Relaxed structures: GaAlBAs3

In GaAlBAs3, every As atom was replaced by N, P or Sb. Each began in the structure of GaAlBAs3, and the atoms and the lattice relaxed within its symmetry.

GaAlBAs3 (Imm2), relaxed in PBEsol (our DFT code):
{"group": "Imm2", "cell": {"a": 3.751, "b": 3.769, "c": 16.515}, "sites": [["Al", "2b", 0, 0.5, 0.3398], ["As", "2a", 0, 0, 0.2494], ["As", "2a", 0, 0, 0.5684], ["As", "2a", 0, 0, 0.9327], ["B", "2b", 0, 0.5, 0.0006], ["Ga", "2b", 0, 0.5, 0.6591]]}

GaAlBAs3 (Imm2), relaxed in LAK (VASP):
{"group": "Imm2", "cell": {"a": 3.815, "b": 3.829, "c": 16.705}, "sites": [["Al", "2b", 0, 0.5, 0.3397], ["As", "2a", 0, 0, 0.2505], ["As", "2a", 0, 0, 0.5688], ["As", "2a", 0, 0, 0.9311], ["B", "2b", 0, 0.5, 0.0001], ["Ga", "2b", 0, 0.5, 0.6597]]}

GaAlBAs3 (Imm2), relaxed in HSEsol (our DFT code):
{"group": "Imm2", "cell": {"a": 3.734, "b": 3.749, "c": 16.45}, "sites": [["Al", "2a", 0, 0, 0.3397], ["As", "2b", 0, 0.5, 0.2494], ["As", "2b", 0, 0.5, 0.5687], ["As", "2b", 0, 0.5, 0.9324], ["B", "2a", 0, 0, 0.0006], ["Ga", "2a", 0, 0, 0.6592]]}

GaAlBN3 (Imm2), relaxed in PBEsol (our DFT code):
{"group": "Imm2", "cell": {"a": 2.905, "b": 2.916, "c": 12.863}, "sites": [["Al", "2a", 0, 0, 0.3427], ["B", "2a", 0, 0, 0.9985], ["Ga", "2a", 0, 0, 0.6585], ["N", "2b", 0, 0.5, 0.2542], ["N", "2b", 0, 0.5, 0.5628], ["N", "2b", 0, 0.5, 0.9333]]}

GaAlBN3 (Imm2), relaxed in HSEsol (our DFT code):
{"group": "Imm2", "cell": {"a": 2.888, "b": 2.897, "c": 12.769}, "sites": [["Al", "2a", 0, 0, 0.3427], ["B", "2a", 0, 0, 0.9984], ["Ga", "2a", 0, 0, 0.6586], ["N", "2b", 0, 0.5, 0.2541], ["N", "2b", 0, 0.5, 0.5632], ["N", "2b", 0, 0.5, 0.933]]}

GaAlBP3 (Imm2), relaxed in HSEsol (our DFT code):
{"group": "Imm2", "cell": {"a": 3.575, "b": 3.591, "c": 15.864}, "sites": [["Al", "2a", 0, 0, 0.3401], ["B", "2a", 0, 0, 0.0008], ["Ga", "2a", 0, 0, 0.6587], ["P", "2b", 0, 0.5, 0.2492], ["P", "2b", 0, 0.5, 0.5676], ["P", "2b", 0, 0.5, 0.9337]]}

GaAlBSb3 (Imm2), relaxed in LAK (VASP):
{"group": "Imm2", "cell": {"a": 4.179, "b": 4.189, "c": 18.191}, "sites": [["Al", "2a", 0, 0, 0.3393], ["B", "2a", 0, 0, 0.0004], ["Ga", "2a", 0, 0, 0.66], ["Sb", "2b", 0, 0.5, 0.2497], ["Sb", "2b", 0, 0.5, 0.57], ["Sb", "2b", 0, 0.5, 0.9305]]}

GaAlBSb3 (Imm2), relaxed in HSEsol (our DFT code):
{"group": "Imm2", "cell": {"a": 4.061, "b": 4.076, "c": 17.776}, "sites": [["Al", "2b", 0, 0.5, 0.3393], ["B", "2b", 0, 0.5, 0.001], ["Ga", "2b", 0, 0.5, 0.6593], ["Sb", "2a", 0, 0, 0.2487], ["Sb", "2a", 0, 0, 0.5698], ["Sb", "2a", 0, 0, 0.9318]]}

GaAlBP3 (Imm2), held on the lattice of GaAlBAs3, relaxed in r2SCAN (our DFT code):
{"group": "Imm2", "cell": {"a": 3.766, "b": 3.782, "c": 16.525}, "sites": [["Al", "2a", 0, 0, 0.3396], ["B", "2a", 0, 0, 0.0006], ["Ga", "2a", 0, 0, 0.6594], ["P", "2b", 0, 0.5, 0.2496], ["P", "2b", 0, 0.5, 0.569], ["P", "2b", 0, 0.5, 0.9317]]}

GaAlBP3 (Imm2), held on the lattice of GaAlBAs3, relaxed in PBEsol (our DFT code):
{"group": "Imm2", "cell": {"a": 3.751, "b": 3.769, "c": 16.515}, "sites": [["Al", "2a", 0, 0, 0.34], ["B", "2a", 0, 0, 0.0007], ["Ga", "2a", 0, 0, 0.659], ["P", "2b", 0, 0.5, 0.2494], ["P", "2b", 0, 0.5, 0.5682], ["P", "2b", 0, 0.5, 0.9328]]}

GaAlBP3 (Imm2), held on the lattice of GaAlBAs3, relaxed in HSEsol (our DFT code):
{"group": "Imm2", "cell": {"a": 3.734, "b": 3.75, "c": 16.45}, "sites": [["Al", "2a", 0, 0, 0.3399], ["B", "2a", 0, 0, 0.0007], ["Ga", "2a", 0, 0, 0.6591], ["P", "2b", 0, 0.5, 0.2494], ["P", "2b", 0, 0.5, 0.5685], ["P", "2b", 0, 0.5, 0.9325]]}
